Relaxed structures: SrCF

Films of SrCF with (010) faces were cut to different thicknesses. Each has the bulk's composition, and bare surfaces. Indices refer to the conventional cell of the ordered crystal (C2/m). The in-plane lattice was held at the bulk's, and all atoms relaxed.

SrCF (C2/m), relaxed in r2SCAN+rVV10 (our DFT code):
{"group": "C2/m", "cell": {"a": 7.168, "b": 4.074, "c": 7.2, "beta": 95.7}, "sites": [["C", "4i", 0.0488, 0.5, 0.9328], ["F", "4i", 0.1776, 0, 0.6133], ["Sr", "4i", 0.1457, 0, 0.2673]]}

The (010) surface of SrCF (C2/m), 4.1 Å film, relaxed in HSE06 (our DFT code):
12
Lattice="7.2438 0.0166 0 -0.6909 7.1775 0 0 0 15.0303" pbc="T T F"
C 6.799 0.457 6.436
C -0.246 6.737 6.436
F 2.631 2.441 6.537
F 3.922 4.753 6.537
Sr 5.059 2.569 6.824
Sr 1.493 4.625 6.824
Sr 1.839 1.037 8.206
Sr 4.714 6.157 8.206
F 4.268 1.165 8.493
F 2.285 6.029 8.493
C 0.099 3.148 8.595
C 6.454 4.046 8.595

The (010) surface of SrCF (C2/m), 4.1 Å film, relaxed in PBEsol (our DFT code):
12
Lattice="7.1926 0.0001 0 -0.7022 7.0896 0 0 0 15.0303" pbc="T T F"
C 6.741 0.441 6.449
C -0.251 6.649 6.449
F 2.607 2.39 6.533
F 3.884 4.7 6.533
Sr 5.013 2.532 6.821
Sr 1.477 4.557 6.821
Sr 1.828 1.013 8.21
Sr 4.662 6.077 8.21
F 4.235 1.155 8.497
F 2.256 5.934 8.497
C 0.1 3.104 8.581
C 6.39 3.986 8.581

The (010) surface of SrCF (C2/m), 4.1 Å film, relaxed in r2SCAN (our DFT code):
12
Lattice="7.2349 0.007 0 -0.6996 7.1626 0 0 0 15.0303" pbc="T T F"
C 6.79 0.449 6.423
C -0.254 6.721 6.423
F 2.624 2.427 6.539
F 3.911 4.743 6.539
Sr 5.048 2.564 6.813
Sr 1.488 4.605 6.813
Sr 1.837 1.024 8.218
Sr 4.698 6.146 8.218
F 4.261 1.161 8.491
F 2.274 6.008 8.491
C 0.095 3.139 8.607
C 6.44 4.03 8.607

The (010) surface of SrCF (C2/m), 4.1 Å film, relaxed in r2SCAN+rVV10 (our DFT code):
12
Lattice="7.1993 -0.0049 0 -0.7079 7.1334 0 0 0 15.0303" pbc="T T F"
C 6.757 0.44 6.417
C -0.265 6.689 6.417
F 2.605 2.406 6.538
F 3.887 4.723 6.538
Sr 5.02 2.55 6.806
Sr 1.472 4.578 6.806
Sr 1.825 1.011 8.225
Sr 4.666 6.117 8.225
F 4.241 1.156 8.492
F 2.251 5.972 8.492
C 0.089 3.122 8.613
C 6.403 4.007 8.613

The (010) surface of SrCF (C2/m), 4.1 Å film, relaxed in LDA (SIESTA):
12
Lattice="7.1171 -0.0321 0 -0.7267 7.0182 0 0 0 15.0303" pbc="T T F"
C 6.658 0.42 6.452
F 2.568 2.348 6.54
F 3.823 4.638 6.54
C -0.268 6.567 6.452
Sr 4.945 2.499 6.817
Sr 1.446 4.487 6.817
Sr 1.809 0.978 8.213
Sr 4.581 6.008 8.213
F 4.186 1.129 8.49
F 2.204 5.857 8.49
C 0.096 3.058 8.578
C 6.295 3.929 8.578

The (010) surface of SrCF (C2/m), 6.1 Å film, relaxed in HSE06 (our DFT code):
18
Lattice="7.2438 0.0166 0 -0.6909 7.1775 0 0 0 17.0606" pbc="T T F"
C 6.792 0.451 6.475
C -0.24 6.743 6.475
F 2.544 2.443 6.565
Sr 4.919 2.463 6.613
Sr 1.634 4.731 6.613
F 4.009 4.751 6.565
Sr 1.674 1.099 8.53
F 4.263 1.214 8.53
C 0.267 3.486 8.53
C 6.286 3.709 8.53
F 2.29 5.98 8.53
Sr 4.879 6.096 8.53
Sr 4.919 2.463 10.447
Sr 1.634 4.731 10.447
F 2.544 2.443 10.496
F 4.009 4.751 10.496
C 6.792 0.451 10.586
C -0.24 6.743 10.586

The (010) surface of SrCF (C2/m), 6.1 Å film, relaxed in PBEsol (our DFT code):
18
Lattice="7.1926 0.0001 0 -0.7022 7.0896 0 0 0 17.0606" pbc="T T F"
C 6.741 0.441 6.499
C -0.251 6.649 6.499
F 2.521 2.39 6.578
Sr 4.88 2.436 6.629
Sr 1.61 4.654 6.629
F 3.969 4.699 6.578
Sr 1.669 1.068 8.53
F 4.233 1.194 8.53
C 0.262 3.417 8.53
C 6.229 3.673 8.53
F 2.257 5.896 8.53
Sr 4.821 6.022 8.53
Sr 4.88 2.436 10.431
Sr 1.61 4.654 10.431
F 2.521 2.39 10.482
F 3.969 4.699 10.482
C 6.741 0.441 10.562
C -0.251 6.649 10.562

The (010) surface of SrCF (C2/m), 6.1 Å film, relaxed in r2SCAN (our DFT code):
18
Lattice="7.2349 0.007 0 -0.6996 7.1626 0 0 0 17.0606" pbc="T T F"
C 6.786 0.446 6.468
C -0.25 6.724 6.468
F 2.545 2.425 6.577
Sr 4.919 2.467 6.612
Sr 1.617 4.703 6.612
F 3.99 4.745 6.577
Sr 1.691 1.078 8.53
F 4.264 1.207 8.53
C 0.257 3.441 8.53
C 6.279 3.729 8.53
F 2.271 5.963 8.53
Sr 4.844 6.091 8.53
Sr 4.919 2.467 10.448
Sr 1.617 4.703 10.448
F 2.545 2.425 10.484
F 3.99 4.745 10.484
C 6.786 0.446 10.593
C -0.25 6.724 10.593

The (010) surface of SrCF (C2/m), 6.1 Å film, relaxed in r2SCAN+rVV10 (our DFT code):
18
Lattice="7.1993 -0.0049 0 -0.7079 7.1334 0 0 0 17.0606" pbc="T T F"
C 6.755 0.438 6.468
C -0.263 6.69 6.468
F 2.531 2.402 6.58
Sr 4.898 2.46 6.614
Sr 1.593 4.669 6.614
F 3.96 4.727 6.58
Sr 1.689 1.061 8.53
F 4.248 1.201 8.53
C 0.246 3.398 8.53
C 6.246 3.73 8.53
F 2.244 5.927 8.53
Sr 4.802 6.068 8.53
Sr 4.898 2.46 10.447
Sr 1.593 4.669 10.447
F 2.531 2.402 10.481
F 3.96 4.727 10.481
C 6.755 0.438 10.593
C -0.263 6.69 10.593

The (010) surface of SrCF (C2/m), 6.1 Å film, relaxed in LDA (SIESTA):
18
Lattice="7.1171 -0.0321 0 -0.7267 7.0182 0 0 0 17.0606" pbc="T T F"
C 6.665 0.427 6.51
C -0.274 6.559 6.51
F 2.494 2.339 6.616
F 3.896 4.647 6.616
Sr 4.832 2.421 6.651
Sr 1.558 4.565 6.651
Sr 1.68 1.012 8.53
F 4.192 1.168 8.53
C 0.24 3.3 8.53
C 6.15 3.686 8.53
F 2.198 5.819 8.53
Sr 4.711 5.974 8.53
F 2.494 2.339 10.445
Sr 4.832 2.421 10.41
Sr 1.558 4.565 10.41
F 3.896 4.647 10.445
C 6.665 0.427 10.551
C -0.274 6.559 10.551

The (010) surface of SrCF (C2/m), 8.1 Å film, relaxed in HSE06 (our DFT code):
24
Lattice="7.2438 0.0166 0 -0.6909 7.1775 0 0 0 19.0909" pbc="T T F"
C 6.799 0.457 6.44
C -0.246 6.737 6.44
F 2.607 2.423 6.542
F 3.946 4.771 6.542
Sr 4.991 2.528 6.681
Sr 1.562 4.666 6.681
Sr 1.786 1.052 8.387
Sr 4.767 6.142 8.387
C 0.191 3.273 8.537
C 6.361 3.921 8.537
F 4.318 1.26 8.554
F 2.235 5.934 8.554
F 2.581 2.345 10.537
F 3.972 4.849 10.537
C 6.707 0.332 10.553
C -0.154 6.862 10.553
Sr 5.112 2.553 10.704
Sr 1.44 4.641 10.704
Sr 1.907 1.077 12.409
Sr 4.646 6.117 12.409
F 4.291 1.182 12.549
F 2.262 6.012 12.549
C 0.1 3.148 12.651
C 6.453 4.046 12.651

The (010) surface of SrCF (C2/m), 8.1 Å film, relaxed in PBEsol (our DFT code):
24
Lattice="7.1926 0.0001 0 -0.7022 7.0896 0 0 0 19.0909" pbc="T T F"
C 6.755 0.455 6.484
C -0.264 6.635 6.484
F 2.581 2.372 6.559
F 3.909 4.718 6.559
Sr 4.948 2.498 6.705
Sr 1.543 4.592 6.705
Sr 1.775 1.028 8.405
Sr 4.715 6.062 8.405
F 4.284 1.241 8.568
C 0.194 3.234 8.554
C 6.296 3.856 8.554
F 2.206 5.848 8.568
C 6.647 0.311 10.537
F 2.557 2.303 10.522
F 3.933 4.786 10.522
C -0.157 6.779 10.537
Sr 5.066 2.517 10.686
Sr 1.424 4.573 10.686
Sr 1.894 1.047 12.385
Sr 4.596 6.042 12.385
F 4.26 1.173 12.532
F 2.23 5.917 12.532
C 0.087 3.09 12.607
C 6.403 4 12.607

The (010) surface of SrCF (C2/m), 8.1 Å film, relaxed in r2SCAN (our DFT code):
24
Lattice="7.2349 0.007 0 -0.6996 7.1626 0 0 0 19.0909" pbc="T T F"
C 6.79 0.45 6.44
C -0.255 6.719 6.44
F 2.6 2.41 6.55
F 3.936 4.759 6.55
Sr 4.982 2.524 6.679
Sr 1.553 4.646 6.679
Sr 1.79 1.041 8.399
Sr 4.745 6.128 8.399
C 0.187 3.263 8.545
C 6.348 3.907 8.545
F 4.308 1.256 8.562
F 2.227 5.914 8.562
C 6.698 0.325 10.546
F 2.577 2.333 10.529
F 3.959 4.837 10.529
C -0.162 6.844 10.546
Sr 5.095 2.547 10.692
Sr 1.44 4.623 10.692
Sr 1.903 1.064 12.412
Sr 4.632 6.105 12.412
F 4.285 1.178 12.541
F 2.25 5.992 12.541
C 0.095 3.138 12.651
C 6.441 4.031 12.651

The (010) surface of SrCF (C2/m), 8.1 Å film, relaxed in r2SCAN+rVV10 (our DFT code):
24
Lattice="7.1993 -0.0049 0 -0.7079 7.1334 0 0 0 19.0909" pbc="T T F"
C 6.756 0.44 6.443
C -0.265 6.688 6.443
F 2.581 2.391 6.559
F 3.911 4.737 6.559
Sr 4.956 2.511 6.683
Sr 1.535 4.617 6.683
Sr 1.781 1.027 8.407
Sr 4.711 6.101 8.407
F 4.287 1.247 8.568
C 0.176 3.237 8.551
C 6.315 3.892 8.551
F 2.205 5.881 8.568
C 6.669 0.325 10.54
F 2.558 2.315 10.523
F 3.933 4.814 10.523
C -0.178 6.804 10.54
Sr 5.065 2.534 10.684
Sr 1.427 4.594 10.684
Sr 1.889 1.051 12.408
Sr 4.602 6.078 12.408
F 4.265 1.17 12.532
F 2.227 5.958 12.532
C 0.089 3.122 12.648
C 6.402 4.007 12.648

The (010) surface of SrCF (C2/m), 8.1 Å film, relaxed in LDA (SIESTA):
24
Lattice="7.1171 -0.0321 0 -0.7267 7.0182 0 0 0 19.0909" pbc="T T F"
C 6.666 0.428 6.512
C -0.275 6.558 6.512
F 2.543 2.331 6.611
F 3.848 4.655 6.611
Sr 4.887 2.467 6.742
Sr 1.503 4.519 6.742
Sr 1.766 0.985 8.429
Sr 4.624 6.001 8.429
F 4.233 1.215 8.599
C 0.169 3.154 8.565
C 6.221 3.832 8.565
F 2.157 5.771 8.599
C 6.584 0.323 10.526
F 2.52 2.262 10.492
F 3.87 4.724 10.492
C -0.194 6.663 10.526
Sr 4.987 2.492 10.661
Sr 1.403 4.494 10.661
Sr 1.866 1.01 12.349
Sr 4.524 5.976 12.349
F 4.211 1.146 12.48
F 2.179 5.84 12.48
C 0.088 3.049 12.579
C 6.302 3.937 12.579

The (010) surface of SrCF (C2/m), 10.2 Å film, relaxed in HSE06 (our DFT code):
30
Lattice="7.2438 0.0166 0 -0.6909 7.1775 0 0 0 21.1212" pbc="T T F"
C 6.796 0.455 6.442
C -0.243 6.74 6.442
F 2.592 2.424 6.534
F 3.961 4.77 6.534
Sr 4.972 2.513 6.631
Sr 1.581 4.681 6.631
Sr 1.756 1.062 8.429
Sr 4.797 6.132 8.429
F 4.297 1.254 8.522
C 0.218 3.325 8.501
C 6.335 3.869 8.501
F 2.256 5.94 8.522
C 6.741 0.386 10.561
F 2.546 2.322 10.561
Sr 5.014 2.526 10.561
Sr 1.539 4.668 10.561
F 4.007 4.872 10.561
C -0.188 6.808 10.561
F 4.297 1.254 12.599
C 0.218 3.325 12.62
C 6.335 3.869 12.62
F 2.256 5.94 12.599
Sr 1.756 1.062 12.692
Sr 4.797 6.132 12.692
Sr 4.972 2.513 14.49
Sr 1.581 4.681 14.49
F 2.592 2.424 14.587
F 3.961 4.77 14.587
C 6.796 0.455 14.68
C -0.243 6.74 14.68

The (010) surface of SrCF (C2/m), 10.2 Å film, relaxed in PBEsol (our DFT code):
30
Lattice="7.1926 0.0001 0 -0.7022 7.0896 0 0 0 21.1212" pbc="T T F"
C 6.745 0.445 6.493
C -0.255 6.644 6.493
F 2.564 2.374 6.567
F 3.926 4.715 6.567
Sr 4.928 2.481 6.667
Sr 1.563 4.609 6.667
Sr 1.745 1.037 8.456
F 4.262 1.231 8.544
C 0.218 3.281 8.527
C 6.272 3.808 8.527
F 2.228 5.858 8.544
Sr 4.745 6.053 8.456
C 6.684 0.369 10.561
F 2.518 2.278 10.561
Sr 4.967 2.492 10.561
Sr 1.523 4.598 10.561
F 3.972 4.811 10.561
C -0.193 6.72 10.561
F 4.262 1.231 12.577
C 0.218 3.281 12.594
C 6.272 3.808 12.594
F 2.228 5.858 12.577
Sr 1.745 1.037 12.666
Sr 4.745 6.053 12.666
Sr 4.928 2.481 14.454
Sr 1.563 4.609 14.454
C 6.745 0.445 14.629
F 2.564 2.374 14.554
F 3.926 4.715 14.554
C -0.255 6.644 14.629

The (010) surface of SrCF (C2/m), 10.2 Å film, relaxed in r2SCAN (our DFT code):
30
Lattice="7.2349 0.007 0 -0.6996 7.1626 0 0 0 21.1212" pbc="T T F"
C 6.788 0.448 6.442
C -0.252 6.722 6.442
F 2.585 2.412 6.548
F 3.95 4.758 6.548
Sr 4.964 2.509 6.633
Sr 1.571 4.661 6.633
Sr 1.761 1.05 8.439
Sr 4.774 6.12 8.439
F 4.288 1.246 8.528
C 0.211 3.308 8.511
C 6.324 3.861 8.511
F 2.247 5.924 8.528
C 6.731 0.377 10.561
F 2.542 2.308 10.561
Sr 5.002 2.521 10.561
Sr 1.533 4.648 10.561
F 3.994 4.862 10.561
C -0.196 6.793 10.561
F 4.288 1.246 12.593
C 0.211 3.308 12.61
C 6.324 3.861 12.61
F 2.247 5.924 12.593
Sr 1.761 1.05 12.682
Sr 4.774 6.12 12.682
Sr 4.964 2.509 14.488
Sr 1.571 4.661 14.488
F 2.585 2.412 14.573
F 3.95 4.758 14.573
C 6.788 0.448 14.679
C -0.252 6.722 14.679

The (010) surface of SrCF (C2/m), 10.2 Å film, relaxed in r2SCAN+rVV10 (our DFT code):
30
Lattice="7.1993 -0.0049 0 -0.7079 7.1334 0 0 0 21.1212" pbc="T T F"
C 6.755 0.439 6.451
C -0.264 6.689 6.451
F 2.567 2.391 6.562
Sr 4.94 2.498 6.643
Sr 1.552 4.631 6.643
F 3.924 4.737 6.562
Sr 1.754 1.035 8.451
F 4.268 1.237 8.538
C 0.2 3.279 8.523
C 6.292 3.85 8.523
F 2.223 5.892 8.538
Sr 4.737 6.094 8.451
C 6.701 0.372 10.561
F 2.525 2.29 10.561
Sr 4.977 2.51 10.561
Sr 1.514 4.618 10.561
F 3.966 4.839 10.561
C -0.209 6.756 10.561
F 4.268 1.237 12.583
C 0.2 3.279 12.599
C 6.292 3.85 12.599
F 2.223 5.892 12.583
Sr 1.754 1.035 12.67
Sr 4.737 6.094 12.67
Sr 4.94 2.498 14.479
Sr 1.552 4.631 14.479
F 2.567 2.391 14.559
F 3.924 4.737 14.559
C 6.755 0.439 14.67
C -0.264 6.689 14.67

The (010) surface of SrCF (C2/m), 10.2 Å film, relaxed in LDA (SIESTA):
30
Lattice="7.1171 -0.0321 0 -0.7267 7.0182 0 0 0 21.1212" pbc="T T F"
C 6.665 0.427 6.535
C -0.274 6.559 6.535
F 2.528 2.331 6.635
F 3.863 4.655 6.635
Sr 4.87 2.453 6.718
Sr 1.52 4.533 6.718
Sr 1.738 0.992 8.492
Sr 4.652 5.994 8.492
F 4.213 1.203 8.582
C 0.194 3.195 8.555
C 6.196 3.791 8.555
F 2.178 5.783 8.582
C 6.62 0.373 10.561
F 2.482 2.235 10.561
Sr 4.904 2.471 10.561
Sr 1.486 4.515 10.561
F 3.908 4.751 10.561
C -0.23 6.613 10.561
F 4.213 1.203 12.539
F 2.178 5.783 12.539
Sr 1.738 0.992 12.63
C 0.194 3.195 12.566
C 6.196 3.791 12.566
Sr 4.652 5.994 12.63
Sr 4.87 2.453 14.403
Sr 1.52 4.533 14.403
F 2.528 2.331 14.486
F 3.863 4.655 14.486
C 6.665 0.427 14.586
C -0.274 6.559 14.586
